Computed properties of BaCdAu2As2 (P-3m1)

BaCdAu2As2 was derived from BaCaAu2As2 (P-3m1) by replacing Ca by Cd.

VASP relaxed the cell in r2SCAN, with PBE PAW potentials (As, Cd, Ba_sv_GW, Au), a 520 eV cutoff, Gaussian smearing of 0.1 eV. That geometry also served for the hybrid HSE06 (VASP). A copy was also relaxed with PBEsol (GPAW) and the machine-learned potential PET-OMat-S.

Computing times, on virtual CPUs of a shared Intel Xeon server
Method | k-points | One run
r2SCAN (VASP) | 10×10×5 | not given
r2SCAN (GPAW) | 10×10×5 | 2.8 min on 4 CPUs
PBEsol (GPAW) | 10×10×5 | 1.9 min on 2 CPUs
HSE12s (VASP) | 6×6×3 | not given
HSE06 (VASP) | 10×10×6 | not given
PET-OMat-S | n/a | under 1 s on 1 CPU
One run is the wall time to compute the 6-atom cell from scratch, at fixed geometry with those k-points, plus any analysis of its bands, orbitals and charges, which differs between methods. HSE06 (VASP) takes its exact exchange from every second k-point along each axis.

A machine-learned potential finds that this structure, once disturbed, distorts and gains at least 34 meV per atom. HSE06 tends to make a metal's bands too wide and its moments too large, so a GGA is often nearer to measurement. The density of states is a broadened average over interpolated bands, and can be 20% or more from the value at the Fermi level itself.

data_BaCdAu2As2
_symmetry_space_group_name_H-M 'P-3m1'
_symmetry_Int_Tables_number 164
_cell_length_a 4.464
_cell_length_b 4.464
_cell_length_c 8.144
_cell_angle_alpha 90
_cell_angle_beta 90
_cell_angle_gamma 120
loop_
_atom_site_label
_atom_site_fract_x
_atom_site_fract_y
_atom_site_fract_z
Cd1 0 0 0.5
As1 0.6667 0.3333 0.2578
Ba1 0 0 0
Au1 0.3333 0.6667 0.3146

Method | Formation energy (eV/atom) | Volume per atom (Å³) | Density of states at E_F (states/eV per atom)
r2SCAN | −0.548 | 23.42 | 0.25
HSE06 | n/a | n/a | 0.12
PBEsol | −0.458 | 22.59 | 0.30
PET-OMat-S | −0.456 | 24.07 | n/a

It has no band gap in r2SCAN, and the states at the Fermi level are mainly As p, Cd s and Au d. It has none in HSE06 either.

At 0 K, PET-OMat-S finds it unstable against strain.